Relaxed structures: TiRhCuAl

One point defect at a time was put into TiRhCuAl: Ti vacancy; Al-on-Ti antisite; Cu vacancy. The perfect cell has 32 atoms. Its lattice was held, and the atoms relaxed.

TiRhCuAl (F-43m), relaxed in r2SCAN:
{"group": "F-43m", "cell": {"a": 6.047}, "sites": [["Al", "4b", 0, 0, 0.5], ["Cu", "4c", 0.25, 0.25, 0.25], ["Rh", "4d", 0.25, 0.25, 0.75], ["Ti", "4a", 0, 0, 0]]}

TiRhCuAl (F-43m), relaxed in PBEsol:
{"group": "F-43m", "cell": {"a": 6.021}, "sites": [["Al", "4b", 0, 0, 0.5], ["Cu", "4c", 0.25, 0.25, 0.25], ["Rh", "4d", 0.25, 0.25, 0.75], ["Ti", "4a", 0, 0, 0]]}

TiRhCuAl (F-43m), relaxed in r2SCAN+D3(BJ):
{"group": "F-43m", "cell": {"a": 6.011}, "sites": [["Al", "4b", 0, 0, 0.5], ["Cu", "4c", 0.25, 0.25, 0.25], ["Rh", "4d", 0.25, 0.25, 0.75], ["Ti", "4a", 0, 0, 0]]}

A neutral Ti vacancy in TiRhCuAl (F-43m), 32-atom cell, relaxed in r2SCAN:
{"group": "F-43m", "cell": {"a": 12.093}, "sites": [["Al", "4c", 0.25, 0.25, 0.25], ["Al", "4d", 0.25, 0.25, 0.75], ["Al", "24f", 0, 0, 0.2523], ["Cu", "16e", 0.0792, 0.0792, 0.9208], ["Cu", "16e", 0.1257, 0.1257, 0.3743], ["Rh", "16e", 0.1237, 0.1237, 0.6237], ["Rh", "16e", 0.1307, 0.1307, 0.1307], ["Ti", "4b", 0, 0, 0.5], ["Ti", "24g", 0.0098, 0.25, 0.75]]}

A neutral Ti vacancy in TiRhCuAl (F-43m), 32-atom cell, relaxed in PBEsol:
{"group": "F-43m", "cell": {"a": 12.043}, "sites": [["Al", "4c", 0.25, 0.25, 0.25], ["Al", "4d", 0.25, 0.25, 0.75], ["Al", "24f", 0, 0, 0.2523], ["Cu", "16e", 0.0799, 0.0799, 0.9201], ["Cu", "16e", 0.1259, 0.1259, 0.3741], ["Rh", "16e", 0.1235, 0.1235, 0.6235], ["Rh", "16e", 0.1305, 0.1305, 0.1305], ["Ti", "4b", 0, 0, 0.5], ["Ti", "24g", 0.0099, 0.25, 0.75]]}

A neutral Ti vacancy in TiRhCuAl (F-43m), 32-atom cell, relaxed in r2SCAN+D3(BJ):
{"group": "F-43m", "cell": {"a": 12.023}, "sites": [["Al", "4c", 0.25, 0.25, 0.25], ["Al", "4d", 0.25, 0.25, 0.75], ["Al", "24f", 0, 0, 0.2522], ["Cu", "16e", 0.08, 0.08, 0.92], ["Cu", "16e", 0.1257, 0.1257, 0.3743], ["Rh", "16e", 0.1237, 0.1237, 0.6237], ["Rh", "16e", 0.1305, 0.1305, 0.1305], ["Ti", "4b", 0, 0, 0.5], ["Ti", "24g", 0.01, 0.25, 0.75]]}

A neutral Al-on-Ti antisite in TiRhCuAl (F-43m), 32-atom cell, relaxed in r2SCAN:
{"group": "F-43m", "cell": {"a": 12.093}, "sites": [["Al", "4a", 0, 0, 0], ["Al", "4c", 0.25, 0.25, 0.25], ["Al", "4d", 0.25, 0.25, 0.75], ["Al", "24f", 0, 0, 0.2505], ["Cu", "16e", 0.1211, 0.1211, 0.8789], ["Cu", "16e", 0.1243, 0.1243, 0.3757], ["Rh", "16e", 0.1256, 0.1256, 0.1256], ["Rh", "16e", 0.1258, 0.1258, 0.6258], ["Ti", "4b", 0, 0, 0.5], ["Ti", "24g", 0, 0.25, 0.25]]}

A neutral Al-on-Ti antisite in TiRhCuAl (F-43m), 32-atom cell, relaxed in PBEsol:
{"group": "F-43m", "cell": {"a": 12.043}, "sites": [["Al", "4a", 0, 0, 0], ["Al", "4c", 0.25, 0.25, 0.25], ["Al", "4d", 0.25, 0.25, 0.75], ["Al", "24f", 0, 0, 0.2509], ["Cu", "16e", 0.1213, 0.1213, 0.8787], ["Cu", "16e", 0.1243, 0.1243, 0.3757], ["Rh", "16e", 0.1256, 0.1256, 0.1256], ["Rh", "16e", 0.1257, 0.1257, 0.6257], ["Ti", "4b", 0, 0, 0.5], ["Ti", "24g", 0.0001, 0.25, 0.25]]}

A neutral Al-on-Ti antisite in TiRhCuAl (F-43m), 32-atom cell, relaxed in r2SCAN+D3(BJ):
{"group": "F-43m", "cell": {"a": 12.023}, "sites": [["Al", "4a", 0, 0, 0], ["Al", "4c", 0.25, 0.25, 0.25], ["Al", "4d", 0.25, 0.25, 0.75], ["Al", "24f", 0, 0, 0.2504], ["Cu", "16e", 0.1212, 0.1212, 0.8788], ["Cu", "16e", 0.1242, 0.1242, 0.3758], ["Rh", "16e", 0.1255, 0.1255, 0.1255], ["Rh", "16e", 0.1258, 0.1258, 0.6258], ["Ti", "4b", 0, 0, 0.5], ["Ti", "24g", 0, 0.25, 0.25]]}

A neutral Cu vacancy in TiRhCuAl (F-43m), 32-atom cell, relaxed in r2SCAN:
{"group": "F-43m", "cell": {"a": 12.093}, "sites": [["Al", "16e", 0.1252, 0.1252, 0.8748], ["Al", "16e", 0.1269, 0.1269, 0.3731], ["Cu", "4b", 0, 0, 0.5], ["Cu", "24g", 0.0024, 0.25, 0.25], ["Rh", "4c", 0.25, 0.25, 0.25], ["Rh", "4d", 0.25, 0.25, 0.75], ["Rh", "24f", 0, 0, 0.2522], ["Ti", "16e", 0.1186, 0.1186, 0.1186], ["Ti", "16e", 0.1255, 0.1255, 0.6255]]}

A neutral Cu vacancy in TiRhCuAl (F-43m), 32-atom cell, relaxed in PBEsol:
{"group": "F-43m", "cell": {"a": 12.043}, "sites": [["Al", "16e", 0.1247, 0.1247, 0.8753], ["Al", "16e", 0.1268, 0.1268, 0.3732], ["Cu", "4b", 0, 0, 0.5], ["Cu", "24g", 0.0024, 0.25, 0.25], ["Rh", "4c", 0.25, 0.25, 0.25], ["Rh", "4d", 0.25, 0.25, 0.75], ["Rh", "24f", 0, 0, 0.2525], ["Ti", "16e", 0.1185, 0.1185, 0.1185], ["Ti", "16e", 0.1256, 0.1256, 0.6256]]}

A neutral Cu vacancy in TiRhCuAl (F-43m), 32-atom cell, relaxed in r2SCAN+D3(BJ):
{"group": "F-43m", "cell": {"a": 12.023}, "sites": [["Al", "16e", 0.1251, 0.1251, 0.8749], ["Al", "16e", 0.1269, 0.1269, 0.3731], ["Cu", "4b", 0, 0, 0.5], ["Cu", "24g", 0.0024, 0.25, 0.25], ["Rh", "4c", 0.25, 0.25, 0.25], ["Rh", "4d", 0.25, 0.25, 0.75], ["Rh", "24f", 0, 0, 0.2522], ["Ti", "16e", 0.1185, 0.1185, 0.1185], ["Ti", "16e", 0.1255, 0.1255, 0.6255]]}
